MgYScCo2 (I-4m2)

This crystal was modelled from MgLaScPt2 (I-4m2) by replacing La by Y, then replacing Pt by Co.

r2SCAN: meta-GGA DFT (our DFT code), gave the structure
HSE06: hybrid DFT (our DFT code), relaxed for itself
PBEsol: plane-wave DFT (our DFT code), relaxed for itself
SevenNet-0: machine-learned potential, relaxed for itself

Computing times, on virtual CPUs of a shared Intel Xeon server
Method | k-points | One run
r2SCAN (our DFT code) | 9×9×9 | 2.4 min on 1 CPU
PBEsol (our DFT code) | 9×9×9 | 95 s on 1 CPU
mBEEF (VASP) | 9×9×9 | not given
r2SCAN (our DFT code, second run) | 9×9×9 | 97 s on 1 CPU
HISS (our DFT code) | 7×7×7 | 2.4 min on 4 CPUs
HSE06 (our DFT code) | 7×7×7 | 2.4 min on 4 CPUs
SevenNet-0 | n/a | under 1 s on 1 CPU
PBEsol+DMFT (w2dynamics) | 10×10×10 | not given
One run is the wall time to compute the 5-atom cell from scratch, at fixed geometry with those k-points, plus any analysis of its bands, orbitals and charges, which differs between methods. DMFT's k-points and times are for primitive cells, which can have fewer atoms, and one run covers its bands and all the iterations of its loop.

The properties listed below are for a state with no moment on Co. HSE06 tends to make a metal's bands too wide and its moments too large, so a GGA is often nearer to measurement. The density of states is a broadened average over interpolated bands, and can be 20% or more from the value at the Fermi level itself.

The crystal is tetragonal (I-4m2). Its primitive cell in extended XYZ format, in Å:
5
Lattice="0.0015 -4.0862 0 -4.0862 -0.0015 0 2.0423 2.0439 -5.5127" pbc="T T T"
Mg -2.043 -0.001 -2.756
Sc 0.001 -2.043 -2.756
Y 0 0 0
Co -2.042 -2.044 -1.073
Co 0 0 -4.44

At 0 K, r2SCAN finds no imaginary vibration at the zone centre. In r2SCAN it is unstable against its elements.

Formation energy (eV/atom): r2SCAN gives 0.049, HSE06 gives 0.218, PBEsol gives −0.068, SevenNet-0 gives −0.159
Volume per atom (Å³): r2SCAN gives 18.41, HSE06 gives 18.26, PBEsol gives 17.91, SevenNet-0 gives 18.68
Bulk modulus (GPa): PBEsol gives 90, SevenNet-0 gives 93
Density of states at E_F (states/eV per atom): r2SCAN gives 0.55, HSE06 gives 0.39, PBEsol gives 0.57
Shear modulus (GPa): PBEsol gives 33, SevenNet-0 gives 25
Debye temperature from elasticity (K): PBEsol gives 325, SevenNet-0 gives 285
Highest phonon at Γ (cm⁻¹): r2SCAN gives 340, HSE06 gives 340, PBEsol gives 346, SevenNet-0 gives 302

It has no band gap in r2SCAN, and the states at the Fermi level are mainly Co d and Sc d. It has none in HISS or HSE06 either. Dynamical mean-field theory (PBEsol+DMFT in w2dynamics; U = 7.3 eV and J = 0.88 eV on Co d) describes the paramagnet at 600 K. Such results depend on U and J. The paramagnet is a Fermi liquid. It has a mass enhancement of 1.3 and no large unscreened d moment.